Rh6CoNi (P4/mmm)

Rh6CoNi was derived from Rh3Co (Pm-3m) by making a 1 + 1 superlattice of Co and Ni (110) planes.

How was it computed?
Structure relaxed by PBEsol in the program VASP. Also run on that structure: TM (VASP). Relaxed separately: the machine-learned potential MACE-MPA-0.

Computing times, on virtual CPUs of a shared Intel Xeon server
Method | k-points | One run
PBEsol (VASP) | 11×7×7 | not given
TM (VASP) | 11×7×7 | not given
r2SCAN (Quantum ESPRESSO) | 11×7×7 | 14 min on 16 CPUs
MACE-MPA-0 | n/a | under 1 s on 1 CPU
PBEsol+DMFT (w2dynamics) | 10×6×6 | not given
One run is the wall time to compute the 8-atom cell from scratch, at fixed geometry with those k-points, plus any analysis of its bands, orbitals and charges, which differs between methods. DMFT's k-points and times are for primitive cells, which can have fewer atoms, and one run covers its bands and all the iterations of its loop.

TM is Tao and Mo's meta-GGA, which comes from an expansion of the density matrix. The density of states is a broadened average over interpolated bands, and can be 20% or more from the value at the Fermi level itself. Bulk Rh6CoNi (1 + 1 superlattice) was computed with parallel spins. At its relaxed geometry under PBEsol, one antiparallel start ends about 45 meV per magnetic atom higher, and no other order was tried. The k-mesh alone can make changes of about 3% in the density of states, so its trend here is hardly resolved.

Where are the atoms?
{"space_group": "P4/mmm (No. 123)", "abc_angstrom": [5.265, 5.265, 3.717], "angles": [90, 90, 90], "sites": [["Ni", "1a", 0, 0, 0], ["Co", "1c", 0.5, 0.5, 0], ["Rh", "2f", 0, 0.5, 0], ["Rh", "4k", 0.2506, 0.2506, 0.5]]}

What does the calculation predict?
Property | PBEsol | MACE-MPA-0 | TM
Formation energy (eV/atom) | 0.057 | 0.046 | n/a
Spin moment per atom (μB) | 0.54 | n/a | 0.63
Volume per atom (Å³) | 12.88 | 13.59 | n/a
Bulk modulus (GPa) | n/a | 252 | n/a
Density of states within 0.4 eV of E_F (states/eV per atom) | 1.48 | n/a | 1.32

It has no band gap in PBEsol, and the states at the Fermi level are mainly Rh d. In Quantum ESPRESSO, PBEsol converged to another spin state. r2SCAN in the program Quantum ESPRESSO disagrees on the spin moment per atom, giving 0.34 μB. Dynamical mean-field theory (PBEsol+DMFT in w2dynamics; U = 7.3 eV and J = 0.88 eV on Co d; U = 8.5 eV and J = 0.93 eV on Ni d; U = 4.5 eV and J = 0.67 eV on Rh d) describes the paramagnet at 600 K. Such results depend on U and J. The paramagnet is a Fermi liquid. It has a mass enhancement of 1.6 and unscreened d moments of up to 0.9 μB.

What is known of its stability?
At 0 K, MACE-MPA-0 finds no imaginary vibration in a supercell of 64 atoms. In PBEsol it is unstable against its elements.